Relaxed structures: HfTiN

In HfTiN, one Ti atom in 8 was replaced by Fe or Pb. All runs used one cell of 24 atoms, in which the atoms and the lattice relaxed.

Fe substituting for Ti in HfTiN (Cmmm), 1 in 8, spin-polarized, relaxed in PBEsol (VASP):
{"group": "Imm2", "cell": {"a": 7.483, "b": 12.416, "c": 6.882}, "sites": [["Fe", "2a", 0, 0, 0.196], ["Hf", "8e", 0.2074, 0.1233, 0.4934], ["Hf", "8e", 0.2096, 0.375, 0.5047], ["N", "2a", 0, 0, 0.49], ["N", "2b", 0, 0.5, 0.5046], ["N", "4d", 0, 0.1227, 0.0017], ["N", "4d", 0, 0.249, 0.4987], ["N", "4d", 0, 0.3749, 0.0027], ["Ti", "2a", 0, 0, 0.8075], ["Ti", "2b", 0, 0.5, 0.2012], ["Ti", "2b", 0, 0.5, 0.8042], ["Ti", "4d", 0, 0.2519, 0.1984], ["Ti", "4d", 0, 0.2526, 0.8006]]}

Pb substituting for Ti in HfTiN (Cmmm), 1 in 8, relaxed in PBEsol (VASP):
{"group": "Imm2", "cell": {"a": 7.414, "b": 12.655, "c": 7.151}, "sites": [["Hf", "8e", 0.2077, 0.1245, 0.505], ["Hf", "8e", 0.2091, 0.3742, 0.4938], ["N", "2a", 0, 0, 0.5462], ["N", "2b", 0, 0.5, 0.5099], ["N", "4d", 0, 0.1445, 0.9649], ["N", "4d", 0, 0.2499, 0.4955], ["N", "4d", 0, 0.3775, 0.0023], ["Pb", "2a", 0, 0, 0.211], ["Ti", "2a", 0, 0, 0.82], ["Ti", "2b", 0, 0.5, 0.2044], ["Ti", "2b", 0, 0.5, 0.8084], ["Ti", "4d", 0, 0.2539, 0.1969], ["Ti", "4d", 0, 0.2632, 0.7928]]}
